Relaxed structures from a DFT study of Er on Si's site in SiO2 (P3221)

They can include metastable forms and reference structures, such as a clean host or a free molecule. Learned potentials proposed many of the starting structures, and made any amorphous part.

A periodic cell (1 Er, 48 O and 23 Si atoms, charge +1), relaxed in DD-RSH-CAM:
72
Lattice="-4.9196 -8.521 0 -9.8392 0 0 0 0 -10.8317" pbc="T T T"
Si -10.842 -2.085 -10.594
O -12.075 -5.736 -10.26
O -7.287 -6.132 -10.049
O -4.809 -1.73 -9.984
O -9.769 -6.86 -9.871
O -7.231 -2.583 -9.891
O -4.678 -6.54 -9.677
O -2.29 -2.43 -9.738
O -9.644 -1.624 -9.504
Si -11.179 -6.546 -9.186
Si -6.115 -6.171 -9.032
Si -3.631 -2.03 -8.971
Si -8.433 -2.56 -8.905
O -12.018 -7.791 -8.757
O -9.032 -3.941 -8.472
O -5.936 -4.838 -8.213
O -3.312 -0.674 -8.191
O -6.282 -7.418 -7.99
O -10.92 -5.584 -7.924
O -3.99 -3.182 -7.926
Er -13.814 -8.177 -7.837
O -8.035 -1.764 -7.464
Si -9.915 -4.561 -7.27
Si -7.283 -8.441 -7.187
Si -4.863 -4.271 -7.16
O -6.705 -1.579 -7.041
O -4.005 -5.5 -6.598
O -1.249 -0.887 -6.557
O -10.662 -3.399 -6.482
O -8.893 -5.26 -6.287
O -8.171 -7.733 -6.107
O -13.324 -7.865 -5.884
O -5.681 -3.658 -5.948
Si -11.081 -2.176 -5.562
Si -6.283 -2.247 -5.536
Si -13.401 -6.414 -5.305
Si -8.479 -6.401 -5.273
O -2.702 -2.387 -4.978
O -12.022 -5.865 -4.717
O -7.567 -2.366 -4.651
O -5.106 -1.512 -4.721
O -7.13 -5.994 -4.571
O -10.073 -1.876 -4.379
O -9.605 -6.632 -4.186
O -4.625 -6.348 -4.123
Si -3.824 -2.075 -3.881
Si -8.706 -2.076 -3.58
Si -6.056 -6.324 -3.456
Si -11.008 -6.23 -3.546
O -4.218 -3.417 -3.101
O -3.229 -1.068 -2.795
O -6.393 -7.698 -2.726
O -11.481 -7.481 -2.693
O -8.366 -0.821 -2.672
O -10.876 -4.943 -2.599
O -8.845 -3.347 -2.637
O -6.075 -5.139 -2.401
Si -5.052 -4.047 -1.889
Si -12.458 -8.324 -1.776
Si -2.338 -0.16 -1.826
Si -9.745 -4.259 -1.705
O -5.87 -2.877 -1.216
O -8.874 -5.407 -1.058
O -13.462 -7.317 -1.044
O -8.245 -7.895 -0.862
O -1.336 -0.975 -0.854
O -4.156 -4.752 -0.765
O -6.7 -0.556 -0.641
O -10.319 -3.374 -0.507
Si -3.648 -6.076 -0.054
Si -8.584 -6.58 -0.047
Si -6.133 -1.896 -0.01

A periodic cell (1 Er, 48 O and 23 Si atoms, net moment 1 μB), relaxed in DD-RSH-CAM:
72
Lattice="-4.9196 -8.521 0 -9.8392 0 0 0 0 -10.8317" pbc="T T T"
Si -13.437 -6.254 -10.82
Si -6.128 -1.974 -10.805
O -11.959 -5.957 -10.305
O -9.616 -2.066 -10.345
O -7.03 -5.965 -10.111
O -4.744 -1.684 -10.092
O -9.48 -6.658 -9.763
O -2.293 -2.525 -9.828
O -7.166 -2.535 -9.694
O -4.562 -6.633 -9.595
Si -10.967 -6.582 -9.207
Si -8.669 -2.648 -9.243
Si -3.638 -2.158 -9.05
Si -5.996 -6.353 -8.941
O -11.474 -7.994 -8.792
O -9.074 -3.957 -8.476
O -4.12 -3.442 -8.258
O -6.444 -7.711 -8.236
O -9.017 -1.554 -8.03
O -3.367 -0.984 -8.026
O -10.953 -5.598 -7.916
O -5.944 -5.177 -7.86
Si -10.009 -4.504 -7.266
Si -2.434 0 -7.21
Er -12.609 -8.482 -7.146
Si -5.083 -4.039 -7.136
O -10.836 -3.322 -6.589
O -6.05 -2.901 -6.553
O -13.788 -6.955 -6.538
O -8.284 -7.54 -6.394
O -9.043 -5.091 -6.158
O -1.518 -0.826 -6.2
O -4.215 -4.538 -5.887
O -6.515 -0.528 -5.598
Si -10.91 -2.17 -5.476
Si -8.55 -6.374 -5.357
Si -3.758 -5.977 -5.341
Si -6.018 -1.956 -5.232
O -9.441 -1.914 -4.879
O -12.09 -5.972 -4.774
O -4.527 -1.886 -4.693
O -7.207 -5.99 -4.601
O -9.666 -6.834 -4.328
O -2.074 -2.557 -4.295
O -4.665 -6.434 -4.112
O -7.013 -2.587 -4.135
Si -11.08 -6.527 -3.665
Si -8.49 -2.279 -3.628
Si -3.487 -2.299 -3.582
Si -6.118 -6.369 -3.504
O -11.62 -7.811 -2.904
O -6.478 -7.794 -2.893
O -9.062 -3.592 -2.947
O -4.035 -3.595 -2.835
O -8.509 -1.087 -2.561
O -10.854 -5.422 -2.542
O -3.365 -1.105 -2.524
O -6.078 -5.249 -2.375
Si -9.964 -4.313 -1.86
Si -12.533 -8.515 -1.814
Si -7.403 -8.507 -1.818
Si -5.038 -4.215 -1.757
O -11.001 -3.27 -1.236
O -13.443 -7.446 -1.056
O -8.289 -7.398 -1.103
O -5.923 -3.091 -1.074
O -8.978 -4.909 -0.744
O -4.148 -4.927 -0.655
O -6.705 -0.697 -0.706
O -1.582 -0.715 -0.723
Si -1.252 -2.144 -0.129
Si -8.422 -6.229 -0.024

A periodic cell (1 Er, 48 O and 23 Si atoms, charge -1), relaxed in DD-RSH-CAM:
72
Lattice="-4.9196 -8.521 0 -9.8392 0 0 0 0 -10.8317" pbc="T T T"
Si -13.422 -6.251 -10.815
Si -6.163 -1.998 -10.765
O -11.953 -5.94 -10.287
O -9.587 -2.088 -10.328
O -7.02 -5.959 -10.118
O -4.749 -1.709 -10.094
O -9.477 -6.657 -9.757
O -2.29 -2.524 -9.834
O -7.184 -2.534 -9.663
O -4.562 -6.616 -9.602
Si -10.962 -6.589 -9.19
Si -8.686 -2.526 -9.082
Si -3.633 -2.163 -9.058
Si -5.993 -6.341 -8.941
O -11.462 -8.007 -8.817
O -9.127 -3.979 -8.557
O -6.463 -7.69 -8.244
O -4.096 -3.446 -8.249
O -3.368 -0.98 -8.041
O -10.951 -5.621 -7.89
O -5.936 -5.165 -7.862
O -8.911 -1.558 -7.894
Si -9.992 -4.487 -7.308
Er -7.753 -0.002 -7.221
Si -2.433 0.001 -7.222
Si -5.074 -4.032 -7.133
O -13.822 -6.958 -6.56
O -10.852 -3.351 -6.583
O -6.03 -2.894 -6.553
O -8.29 -7.54 -6.405
O -9.02 -5.075 -6.188
O -1.546 -0.828 -6.196
O -4.216 -4.543 -5.881
O -6.543 -0.513 -5.619
Si -10.91 -2.177 -5.501
Si -8.555 -6.36 -5.383
Si -3.767 -5.997 -5.364
Si -6.04 -1.931 -5.249
O -12.106 -5.99 -4.779
O -9.478 -1.904 -4.842
O -4.555 -1.864 -4.683
O -7.211 -6.001 -4.607
O -9.67 -6.816 -4.348
O -2.098 -2.561 -4.324
O -7.032 -2.582 -4.154
O -4.67 -6.446 -4.123
Si -11.084 -6.525 -3.678
Si -8.501 -2.271 -3.627
Si -3.497 -2.289 -3.595
Si -6.12 -6.373 -3.512
O -11.599 -7.807 -2.894
O -6.473 -7.789 -2.88
O -9.054 -3.585 -2.934
O -4.05 -3.576 -2.832
O -10.86 -5.407 -2.567
O -8.497 -1.074 -2.565
O -3.349 -1.1 -2.533
O -6.076 -5.244 -2.391
Si -9.966 -4.312 -1.859
Si -5.044 -4.209 -1.754
Si -7.592 -0.001 -1.805
Si -2.464 0 -1.804
O -11 -3.276 -1.226
O -8.27 -7.421 -1.076
O -13.415 -7.446 -1.046
O -5.938 -3.113 -1.047
O -8.976 -4.947 -0.779
O -4.136 -4.937 -0.676
O -6.682 -0.716 -0.715
O -1.555 -0.733 -0.725
Si -11.041 -2.152 -0.101
Si -8.42 -6.232 -0.014

A periodic cell (1 Er, 48 O and 23 Si atoms, net moment 1 μB), relaxed in DD-RSH-CAM:
72
Lattice="-4.9196 -8.521 0 -9.8392 0 0 0 0 -10.8317" pbc="T T T"
Si -3.613 -6.258 -10.819
Si -6.13 -1.976 -10.809
O -9.618 -2.079 -10.365
O -11.981 -5.976 -10.284
O -7.058 -5.959 -10.096
O -4.752 -1.681 -10.084
O -9.505 -6.68 -9.773
O -2.298 -2.524 -9.832
O -7.174 -2.54 -9.705
O -4.591 -6.634 -9.608
Si -8.675 -2.646 -9.251
Si -10.982 -6.595 -9.192
Si -3.642 -2.162 -9.048
Si -6.013 -6.35 -8.938
O -11.481 -8 -8.748
O -9.062 -3.953 -8.471
O -4.124 -3.449 -8.261
O -6.454 -7.709 -8.231
O -9.042 -1.548 -8.046
O -3.364 -0.997 -8.014
O -10.951 -5.59 -7.919
O -5.952 -5.177 -7.852
Si -10.004 -4.502 -7.268
Si -2.435 -0.004 -7.204
Si -5.089 -4.038 -7.135
Er -7.704 -0.015 -7.14
O -13.729 -6.95 -6.562
O -10.832 -3.318 -6.593
O -6.051 -2.892 -6.553
O -8.293 -7.548 -6.39
O -9.046 -5.093 -6.156
O -1.511 -0.82 -6.19
O -4.224 -4.544 -5.888
O -6.505 -0.527 -5.585
Si -10.895 -2.167 -5.479
Si -8.551 -6.376 -5.357
Si -3.743 -5.979 -5.353
Si -6.004 -1.955 -5.225
O -9.418 -1.918 -4.893
O -12.085 -5.955 -4.761
O -4.509 -1.897 -4.7
O -7.203 -5.993 -4.609
O -9.663 -6.832 -4.321
O -2.051 -2.546 -4.287
O -4.665 -6.468 -4.145
O -7.002 -2.591 -4.13
Si -11.076 -6.52 -3.658
Si -8.481 -2.28 -3.629
Si -3.47 -2.296 -3.581
Si -6.109 -6.376 -3.519
O -11.619 -7.804 -2.9
O -6.476 -7.794 -2.896
O -9.056 -3.586 -2.938
O -4.013 -3.596 -2.837
O -8.505 -1.081 -2.572
O -10.844 -5.421 -2.531
O -3.362 -1.1 -2.523
O -6.054 -5.249 -2.396
Si -9.969 -4.299 -1.854
Si -12.534 -8.512 -1.815
Si -7.406 -8.496 -1.818
Si -5.023 -4.212 -1.766
O -11.019 -3.253 -1.252
O -13.451 -7.449 -1.057
O -8.29 -7.376 -1.116
O -5.91 -3.085 -1.086
O -8.996 -4.89 -0.72
O -4.143 -4.924 -0.657
O -6.707 -0.697 -0.706
O -1.592 -0.699 -0.712
Si -1.261 -2.135 -0.135
Si -8.444 -6.225 -0.018

A periodic cell (1 Er, 48 O and 23 Si atoms, charge +1, net moment 2 μB), relaxed in DD-RSH-CAM:
72
Lattice="-4.9196 -8.521 0 -9.8392 0 0 0 0 -10.8317" pbc="T T T"
Si -10.975 -2.011 -10.779
O -12.076 -5.936 -10.225
O -7.172 -6.013 -10.074
O -7.335 -2.808 -10.007
O -4.953 -1.728 -9.99
O -2.416 -2.425 -9.937
O -9.647 -6.795 -9.791
O -9.727 -1.798 -9.77
O -4.647 -6.679 -9.621
Si -11.068 -6.535 -9.156
Si -3.722 -2.14 -9.084
Si -6.091 -6.282 -8.978
Si -8.567 -2.693 -9.003
O -11.835 -7.963 -8.754
O -9.193 -4.111 -8.604
O -6.407 -7.675 -8.21
O -4.024 -3.449 -8.241
O -3.43 -0.916 -8.094
Er -14.026 -8.499 -7.92
O -5.912 -5.148 -7.904
O -10.976 -5.718 -7.809
O -8.272 -1.855 -7.718
Si -9.958 -4.595 -7.276
Si -2.453 -0.039 -7.237
Si -4.963 -4.101 -7.132
O -10.764 -3.43 -6.561
O -5.893 -3.011 -6.466
O -1.3 -0.915 -6.534
O -13.614 -7.239 -6.436
O -8.184 -7.676 -6.236
O -8.94 -5.209 -6.233
O -6.323 -0.498 -6.131
O -4.079 -4.745 -5.989
Si -10.901 -2.205 -5.564
Si -8.469 -6.405 -5.305
Si -3.631 -6.142 -5.337
Si -6.01 -1.902 -5.346
O -9.588 -1.848 -4.767
O -11.995 -6.007 -4.736
O -7.105 -5.979 -4.62
O -4.659 -1.658 -4.556
O -2.243 -2.446 -4.544
O -7.111 -2.31 -4.286
O -9.575 -6.786 -4.232
O -4.585 -6.489 -4.102
Si -10.998 -6.448 -3.584
Si -8.534 -2.155 -3.616
Si -3.515 -2.225 -3.613
Si -6.037 -6.356 -3.5
O -3.973 -3.592 -2.919
O -8.932 -3.514 -2.891
O -11.514 -7.739 -2.794
O -6.46 -7.739 -2.844
O -10.842 -5.246 -2.544
O -3.189 -1.177 -2.462
O -8.514 -0.968 -2.548
O -6.013 -5.197 -2.409
Si -12.534 -8.424 -1.782
Si -9.859 -4.233 -1.819
Si -5.011 -4.114 -1.825
Si -2.384 -0.004 -1.761
O -5.85 -2.883 -1.291
O -13.467 -7.3 -1.114
O -8.314 -7.536 -1.028
O -10.691 -3.136 -1.022
O -8.967 -5.023 -0.769
O -1.4 -0.613 -0.655
O -4.244 -4.798 -0.587
O -6.851 -0.624 -0.566
Si -8.536 -6.339 -0.017
Si -3.686 -6.159 -0.017
Si -6.25 -2.008 -0.032

A periodic cell (48 O and 24 Si atoms), relaxed in HSE06:
72
Lattice="-4.9196 -8.521 0 -9.8392 0 0 0 0 -10.8317" pbc="T T T"
O -12.051 -6.034 -10.197
O -7.125 -6.034 -10.192
O -9.61 -1.75 -10.153
O -4.698 -1.745 -10.178
O -9.588 -6.787 -9.712
O -4.667 -6.795 -9.69
O -7.154 -2.545 -9.731
O -2.236 -2.512 -9.719
Si -11.037 -6.545 -9.054
Si -6.12 -6.549 -9.04
Si -8.578 -2.289 -9.036
Si -3.677 -2.273 -9.047
O -11.559 -7.922 -8.408
O -6.657 -7.931 -8.413
O -9.1 -3.677 -8.405
O -4.201 -3.661 -8.423
O -10.949 -5.44 -7.884
O -6.033 -5.447 -7.865
O -8.46 -1.195 -7.857
O -3.58 -1.181 -7.863
Si -10.017 -4.301 -7.237
Si -5.093 -4.298 -7.241
Si -7.537 -0.038 -7.23
Si -2.637 -0.04 -7.231
O -13.403 -7.44 -6.564
O -8.482 -7.429 -6.561
O -10.954 -3.174 -6.576
O -6.025 -3.168 -6.574
O -9.068 -4.922 -6.091
O -4.117 -4.915 -6.116
O -1.676 -0.663 -6.096
O -6.569 -0.648 -6.09
Si -13.455 -6.289 -5.433
Si -8.54 -6.287 -5.424
Si -11.003 -2.037 -5.433
Si -6.072 -2.031 -5.433
O -11.991 -6.051 -4.804
O -7.077 -6.032 -4.801
O -9.54 -1.798 -4.811
O -4.608 -1.816 -4.798
O -4.617 -6.743 -4.252
O -7.08 -2.486 -4.256
O -9.533 -6.757 -4.244
O -2.151 -2.506 -4.248
Si -10.998 -6.52 -3.623
Si -6.082 -6.515 -3.625
Si -8.543 -2.256 -3.629
Si -3.614 -2.278 -3.619
O -11.517 -7.89 -2.958
O -6.604 -7.897 -2.986
O -4.117 -3.655 -2.954
O -9.047 -3.629 -2.96
O -10.944 -5.374 -2.487
O -6.024 -5.391 -2.472
O -8.497 -1.111 -2.494
O -3.56 -1.138 -2.479
Si -12.484 -8.505 -1.825
Si -7.545 -8.52 -1.832
Si -10.002 -4.253 -1.822
Si -5.089 -4.255 -1.816
O -13.423 -7.357 -1.198
O -8.483 -7.379 -1.194
O -10.928 -3.112 -1.174
O -6.02 -3.092 -1.208
O -9.09 -4.891 -0.657
O -1.705 -0.62 -0.664
O -4.202 -4.881 -0.623
O -6.668 -0.618 -0.644
Si -8.571 -6.273 -0.022
Si -3.667 -6.269 -0.009
Si -6.134 -2.004 -0.024
Si -1.201 -2.002 -0.01
